Relaxed structures: Sc2Ge2O7

In Sc2Ge2O7, every O atom was replaced by S, Se or Te. Each began in the structure of Sc2Ge2O7, and the atoms and the lattice relaxed within its symmetry.

Sc2Ge2O7 (C2/m), relaxed in r2SCAN (VASP):
{"group": "C2/m", "cell": {"a": 6.573, "b": 8.73, "c": 4.932, "beta": 102.62}, "sites": [["Ge", "4i", 0.2371, 0, 0.4035], ["O", "2c", 0, 0, 0.5], ["O", "4i", 0.0867, 0.5, 0.2707], ["O", "8j", 0.2382, 0.1668, 0.2046], ["Sc", "4g", 0, 0.3094, 0]]}

Sc2Ge2O7 (C2/m), relaxed in vdW-DF (SIESTA):
{"group": "C2/m", "cell": {"a": 6.711, "b": 8.904, "c": 5.032, "beta": 103.07}, "sites": [["Ge", "4i", 0.2376, 0, 0.4017], ["O", "2c", 0, 0, 0.5], ["O", "4i", 0.084, 0.5, 0.2672], ["O", "8j", 0.2383, 0.1688, 0.2018], ["Sc", "4g", 0, 0.3092, 0]]}

Sc2Ge2S7 (C2/m), unstable to distortion according to a learned potential, relaxed in PBEsol (VASP):
{"group": "C2/m", "cell": {"a": 8.425, "b": 10.346, "c": 5.838, "beta": 102.02}, "sites": [["Ge", "4i", 0.2403, 0, 0.4064], ["S", "2c", 0, 0, 0.5], ["S", "4i", 0.0827, 0.5, 0.2517], ["S", "8j", 0.2444, 0.3163, 0.7854], ["Sc", "4g", 0, 0.302, 0]]}

Sc2Ge2Se7 (C2/m), unstable to distortion according to a learned potential, relaxed in PBEsol (VASP):
{"group": "C2/m", "cell": {"a": 8.933, "b": 10.828, "c": 6.135, "beta": 101.44}, "sites": [["Ge", "4i", 0.2434, 0, 0.4066], ["Sc", "4g", 0, 0.2997, 0], ["Se", "2c", 0, 0, 0.5], ["Se", "4i", 0.0761, 0.5, 0.2463], ["Se", "8j", 0.2417, 0.3087, 0.7834]]}

Sc2Ge2Se7 (C2/m), unstable to distortion according to a learned potential, relaxed in vdW-DF (SIESTA):
{"group": "C2/m", "cell": {"a": 9.114, "b": 11.477, "c": 6.517, "beta": 103.19}, "sites": [["Ge", "4i", 0.2382, 0, 0.3898], ["Sc", "4g", 0, 0.3115, 0], ["Se", "2c", 0, 0, 0.5], ["Se", "4i", 0.0825, 0.5, 0.2492], ["Se", "8j", 0.2434, 0.3082, 0.7891]]}
